Crystal record: Na4HgCrO5 (Cmcm)

The starting structure is that of Na4AuCoO5 (Cmcm), with Co replaced by Cr, and Au replaced by Hg.

Method
VASP relaxed the atoms and the lattice in PBE+U, with PBE PAW potentials (O, Na_pv, Cr_pv, Hg), a 520 eV cutoff, Gaussian smearing of 0.05 eV, U = 3.7 eV on Cr d and 5×5×2 k-points along the computed cell's own vectors. r2SCAN was run once at that geometry, with no U, from the same starting spins. Its potential for Cr has the 3p shell in the core. The spins are collinear and spin–orbit coupling is left out, so no moment has an orbital part. An atom's moment is the part within a sphere round it, so the atoms' moments needn't add up to the cell's. In a test, such moments on V to Ni lay typically 0.2 to 0.4 μB from measured ordered moments. In a test, a search of spin orders like the one below ended with antiparallel spins for three in four known antiferromagnets, and with parallel ones for seven in eight ferromagnets.

Computing times, on virtual CPUs of a shared server
Method | k-points | Work | Runs | Total CPU time
PBE+U (VASP) | 5×5×2 | 1 cell of 22 atoms, relaxed | 3 | 97 min
r2SCAN (VASP) | 5×5×2 | 1 cell of 22 atoms, fixed geometry | 1 | 65 min
A total includes any relaxation, mostly from another method's geometry, and further runs for band edges, spin states, other properties or references, whose cells and meshes can differ.

A machine-learned potential finds that the relaxed structure, once disturbed, distorts and gains about 67 meV per atom or more. The PBE+U formation energy is against the pure elements, each relaxed by the same method but with no U on Cr. It includes the fitted corrections of Wang et al. (2021) that the Materials Project uses: −0.687 eV for each O and −1.999 eV for each Cr. In a test on known compounds, such values lay typically 0.05 eV per atom from measured enthalpies, and over 0.18 in one case of ten. It doesn't show whether the crystal is stable against other compounds.

Results
Net spin moment of the 22-atom cell: PBE+U gives 4.00 μB, r2SCAN gives 4.00 μB
Formation energy: PBE+U gives −1.586 eV/atom
Volume: PBE+U gives 14.29 Å³ per atom

In PBE+U the state given has parallel spins, and a gap at the computed k-points. Its spins started with sizes of 4 μB on Cr. The crystal was first relaxed from a start with parallel spins, and one other pattern of signs was then tried at that geometry. The first state is the one given. The other had antiparallel spins that cancel, and lay 306 meV per atom of Cr above it. An order that wasn't tried may lie lower. The relaxation kept the symmetry of the atoms and their starting spins. Any distortions of under 0.02 Å were then averaged out.

Structure
The crystal is orthorhombic (Cmcm). Its 22-atom cell in fractional coordinates:
a, b, c = 5.716, 5.716, 11.019 Å; α, β, γ = 90°, 90°, 60.84°
O 0.6636 0.0578 0.6302
O 0.9422 0.3364 0.8698
O 0.0578 0.6636 0.3698
O 0.0578 0.6636 0.1302
O 0.5898 0.4102 0.25
O 0.4102 0.5898 0.75
O 0.3364 0.9422 0.3698
O 0.9422 0.3364 0.6302
O 0.3364 0.9422 0.1302
O 0.6636 0.0578 0.8698
Na 0.0315 0.3367 0.25
Na 0.6633 0.9685 0.25
Na 0.6846 0.6846 0
Na 0.6846 0.6846 0.5
Na 0.3154 0.3154 0
Na 0.9685 0.6633 0.75
Na 0.3154 0.3154 0.5
Na 0.3367 0.0315 0.75
Cr 0.2862 0.7138 0.25
Cr 0.7138 0.2862 0.75
Hg 0 0 0
Hg 0 0 0.5

Spin moments in μB, in the same order of atoms:
PBE+U: −0.03 −0.03 −0.03 −0.03 −0.07 −0.07 −0.03 −0.03 −0.03 −0.03 0.00 0.00 0.00 0.00 0.00 0.00 0.00 0.00 2.09 2.09 0.03 0.03
r2SCAN: −0.01 −0.01 −0.01 −0.01 −0.05 −0.05 −0.01 −0.01 −0.01 −0.01 0.00 0.00 0.00 0.00 0.00 0.00 0.00 0.00 1.97 1.97 0.04 0.04